Relaxed structures: ScTaO4

In ScTaO4, every Sc atom was replaced by Y or Lu. Each began in the structure of ScTaO4, and the atoms and the lattice relaxed within its symmetry.

ScTaO4 (I-4m2), relaxed in SCAN+rVV10 (VASP):
{"group": "I-4m2", "cell": {"a": 3.92, "c": 10.218}, "sites": [["O", "4e", 0, 0, 0.2188], ["O", "4f", 0, 0.5, 0.5576], ["Sc", "2a", 0, 0, 0], ["Ta", "2d", 0, 0.5, 0.75]]}

ScTaO4 (I-4m2), relaxed in SCAN (VASP):
{"group": "I-4m2", "cell": {"a": 3.921, "c": 10.264}, "sites": [["O", "4e", 0, 0, 0.2184], ["O", "4f", 0, 0.5, 0.5582], ["Sc", "2a", 0, 0, 0], ["Ta", "2d", 0, 0.5, 0.75]]}

YTaO4 (I-4m2), relaxed in HSE06 (our DFT code):
{"group": "I-4m2", "cell": {"a": 3.979, "c": 11.091}, "sites": [["O", "4e", 0, 0, 0.2244], ["O", "4f", 0, 0.5, 0.5732], ["Ta", "2d", 0, 0.5, 0.75], ["Y", "2a", 0, 0, 0]]}

YTaO4 (I-4m2), relaxed in SCAN+rVV10 (VASP):
{"group": "I-4m2", "cell": {"a": 3.98, "c": 11.045}, "sites": [["O", "4e", 0, 0, 0.2251], ["O", "4f", 0, 0.5, 0.5725], ["Ta", "2d", 0, 0.5, 0.75], ["Y", "2a", 0, 0, 0]]}

YTaO4 (I-4m2), relaxed in SCAN (VASP):
{"group": "I-4m2", "cell": {"a": 3.983, "c": 11.072}, "sites": [["O", "4e", 0, 0, 0.225], ["O", "4f", 0, 0.5, 0.5728], ["Ta", "2d", 0, 0.5, 0.75], ["Y", "2a", 0, 0, 0]]}

LuTaO4 (I-4m2), relaxed in HSE06 (our DFT code):
{"group": "I-4m2", "cell": {"a": 3.965, "c": 10.887}, "sites": [["Lu", "2a", 0, 0, 0], ["O", "4e", 0, 0, 0.2225], ["O", "4f", 0, 0.5, 0.5699], ["Ta", "2d", 0, 0.5, 0.75]]}

LuTaO4 (I-4m2), relaxed in r2SCAN (our DFT code):
{"group": "I-4m2", "cell": {"a": 3.971, "c": 10.817}, "sites": [["Lu", "2a", 0, 0, 0], ["O", "4e", 0, 0, 0.2226], ["O", "4f", 0, 0.5, 0.5683], ["Ta", "2d", 0, 0.5, 0.75]]}

LuTaO4 (I-4m2), relaxed in LDA (VASP):
{"group": "I-4m2", "cell": {"a": 3.95, "c": 10.685}, "sites": [["Lu", "2a", 0, 0, 0], ["O", "4e", 0, 0, 0.222], ["O", "4f", 0, 0.5, 0.5668], ["Ta", "2d", 0, 0.5, 0.75]]}

LuTaO4 (I-4m2), relaxed in SCAN+rVV10 (VASP):
{"group": "I-4m2", "cell": {"a": 3.961, "c": 10.775}, "sites": [["Lu", "2a", 0, 0, 0], ["O", "4e", 0, 0, 0.2226], ["O", "4f", 0, 0.5, 0.568], ["Ta", "2d", 0, 0.5, 0.75]]}

LuTaO4 (I-4m2), relaxed in SCAN (VASP):
{"group": "I-4m2", "cell": {"a": 3.963, "c": 10.812}, "sites": [["Lu", "2a", 0, 0, 0], ["O", "4e", 0, 0, 0.2224], ["O", "4f", 0, 0.5, 0.5685], ["Ta", "2d", 0, 0.5, 0.75]]}

YTaO4 (I-4m2), held on the lattice of ScTaO4, relaxed in HSE06 (our DFT code):
{"group": "I-4m2", "cell": {"a": 3.915, "c": 10.276}, "sites": [["O", "4e", 0, 0, 0.2284], ["O", "4f", 0, 0.5, 0.5641], ["Ta", "2d", 0, 0.5, 0.75], ["Y", "2a", 0, 0, 0]]}

YTaO4 (I-4m2), held on the lattice of ScTaO4, relaxed in r2SCAN (our DFT code):
{"group": "I-4m2", "cell": {"a": 3.925, "c": 10.246}, "sites": [["O", "4e", 0, 0, 0.2297], ["O", "4f", 0, 0.5, 0.5633], ["Ta", "2d", 0, 0.5, 0.75], ["Y", "2a", 0, 0, 0]]}

YTaO4 (I-4m2), held on the lattice of ScTaO4, relaxed in LDA (VASP):
{"group": "I-4m2", "cell": {"a": 3.902, "c": 10.113}, "sites": [["O", "4e", 0, 0, 0.2292], ["O", "4f", 0, 0.5, 0.5611], ["Ta", "2d", 0, 0.5, 0.75], ["Y", "2a", 0, 0, 0]]}

YTaO4 (I-4m2), held on the lattice of ScTaO4, relaxed in SCAN+rVV10 (VASP):
{"group": "I-4m2", "cell": {"a": 3.92, "c": 10.218}, "sites": [["O", "4e", 0, 0, 0.2301], ["O", "4f", 0, 0.5, 0.5629], ["Ta", "2d", 0, 0.5, 0.75], ["Y", "2a", 0, 0, 0]]}

YTaO4 (I-4m2), held on the lattice of ScTaO4, relaxed in SCAN (VASP):
{"group": "I-4m2", "cell": {"a": 3.921, "c": 10.264}, "sites": [["O", "4e", 0, 0, 0.2294], ["O", "4f", 0, 0.5, 0.5636], ["Ta", "2d", 0, 0.5, 0.75], ["Y", "2a", 0, 0, 0]]}
